Relaxed structures: CsTlHfF6

In CsTlHfF6, every Cs atom was replaced by K or Rb. Each began in the structure of CsTlHfF6, and the atoms and the lattice relaxed within its symmetry.

CsTlHfF6 (P312), relaxed in LDA (GPAW):
{"group": "P312", "cell": {"a": 6.47, "c": 5.218}, "sites": [["Cs", "1c", "1/3", "2/3", 0], ["F", "6l", 0.2577, 0.0053, 0.7131], ["Hf", "1b", 0, 0, 0.5], ["Tl", "1f", "2/3", "1/3", 0.5]]}

CsTlHfF6 (P312), relaxed in SCAN (VASP):
{"group": "P312", "cell": {"a": 6.601, "c": 5.445}, "sites": [["Cs", "1c", "1/3", "2/3", 0], ["F", "6l", 0.2515, 0.0035, 0.7049], ["Hf", "1b", 0, 0, 0.5], ["Tl", "1f", "2/3", "1/3", 0.5]]}

KTlHfF6 (P312), unstable to distortion according to a learned potential, relaxed in PBEsol (our DFT code):
{"group": "P312", "cell": {"a": 6.406, "c": 5.121}, "sites": [["F", "6l", 0.0145, 0.2666, 0.7199], ["Hf", "1b", 0, 0, 0.5], ["K", "1c", "1/3", "2/3", 0], ["Tl", "1f", "2/3", "1/3", 0.5]]}

KTlHfF6 (P312), unstable to distortion according to a learned potential, relaxed in LDA (GPAW):
{"group": "P312", "cell": {"a": 6.295, "c": 4.694}, "sites": [["F", "6l", 0.0133, 0.2697, 0.7351], ["Hf", "1b", 0, 0, 0.5], ["K", "1c", "1/3", "2/3", 0], ["Tl", "1f", "2/3", "1/3", 0.5]]}

KTlHfF6 (P312), unstable to distortion according to a learned potential, relaxed in vdW-DF3-opt2 (Quantum ESPRESSO):
{"group": "P312", "cell": {"a": 6.456, "c": 4.874}, "sites": [["F", "6l", 0.0139, 0.266, 0.7297], ["Hf", "1b", 0, 0, 0.5], ["K", "1c", "1/3", "2/3", 0], ["Tl", "1f", "2/3", "1/3", 0.5]]}

KTlHfF6 (P312), unstable to distortion according to a learned potential, relaxed in SCAN (VASP):
{"group": "P312", "cell": {"a": 6.42, "c": 4.853}, "sites": [["F", "6l", 0.0138, 0.2644, 0.7285], ["Hf", "1b", 0, 0, 0.5], ["K", "1c", "1/3", "2/3", 0], ["Tl", "1f", "2/3", "1/3", 0.5]]}

RbTlHfF6 (P312), unstable to distortion according to a learned potential, relaxed in PBEsol (our DFT code) (doubtful: two programs disagree under PBEsol):
{"group": "P312", "cell": {"a": 6.485, "c": 5.361}, "sites": [["F", "6l", 0.007, 0.2598, 0.7102], ["Hf", "1b", 0, 0, 0.5], ["Rb", "1c", "1/3", "2/3", 0], ["Tl", "1f", "2/3", "1/3", 0.5]]}

RbTlHfF6 (P312), unstable to distortion according to a learned potential, relaxed in LDA (GPAW):
{"group": "P312", "cell": {"a": 6.398, "c": 4.854}, "sites": [["F", "6l", 0.0033, 0.2606, 0.7274], ["Hf", "1b", 0, 0, 0.5], ["Rb", "1c", "1/3", "2/3", 0], ["Tl", "1f", "2/3", "1/3", 0.5]]}

RbTlHfF6 (P312), unstable to distortion according to a learned potential, relaxed in vdW-DF3-opt2 (Quantum ESPRESSO):
{"group": "P312", "cell": {"a": 6.562, "c": 5.042}, "sites": [["F", "6l", 0.0053, 0.2576, 0.7218], ["Hf", "1b", 0, 0, 0.5], ["Rb", "1c", "1/3", "2/3", 0], ["Tl", "1f", "2/3", "1/3", 0.5]]}

RbTlHfF6 (P312), unstable to distortion according to a learned potential, relaxed in SCAN (VASP):
{"group": "P312", "cell": {"a": 6.521, "c": 5.04}, "sites": [["F", "6l", 0.005, 0.2562, 0.7199], ["Hf", "1b", 0, 0, 0.5], ["Rb", "1c", "1/3", "2/3", 0], ["Tl", "1f", "2/3", "1/3", 0.5]]}

RbTlHfF6 (P312), held on the lattice of CsTlHfF6, relaxed in r2SCAN (our DFT code):
{"group": "P312", "cell": {"a": 6.631, "c": 5.59}, "sites": [["F", "6l", 0.0054, 0.2543, 0.7014], ["Hf", "1b", 0, 0, 0.5], ["Rb", "1c", "1/3", "2/3", 0], ["Tl", "1f", "2/3", "1/3", 0.5]]}

RbTlHfF6 (P312), held on the lattice of CsTlHfF6, relaxed in PBEsol (our DFT code):
{"group": "P312", "cell": {"a": 6.558, "c": 5.721}, "sites": [["F", "6l", 0.0059, 0.2565, 0.698], ["Hf", "1b", 0, 0, 0.5], ["Rb", "1c", "1/3", "2/3", 0], ["Tl", "1f", "2/3", "1/3", 0.5]]}

RbTlHfF6 (P312), held on the lattice of CsTlHfF6, relaxed in LDA (GPAW):
{"group": "P312", "cell": {"a": 6.47, "c": 5.22}, "sites": [["F", "6l", 0.0049, 0.259, 0.7124], ["Hf", "1b", 0, 0, 0.5], ["Rb", "1c", "1/3", "2/3", 0], ["Tl", "1f", "2/3", "1/3", 0.5]]}

RbTlHfF6 (P312), held on the lattice of CsTlHfF6, relaxed in vdW-DF3-opt2 (Quantum ESPRESSO):
{"group": "P312", "cell": {"a": 6.658, "c": 5.328}, "sites": [["F", "6l", 0.0054, 0.2546, 0.7106], ["Hf", "1b", 0, 0, 0.5], ["Rb", "1c", "1/3", "2/3", 0], ["Tl", "1f", "2/3", "1/3", 0.5]]}

RbTlHfF6 (P312), held on the lattice of CsTlHfF6, relaxed in SCAN (VASP):
{"group": "P312", "cell": {"a": 6.6, "c": 5.45}, "sites": [["F", "6l", 0.0057, 0.2537, 0.7046], ["Hf", "1b", 0, 0, 0.5], ["Rb", "1c", "1/3", "2/3", 0], ["Tl", "1f", "2/3", "1/3", 0.5]]}
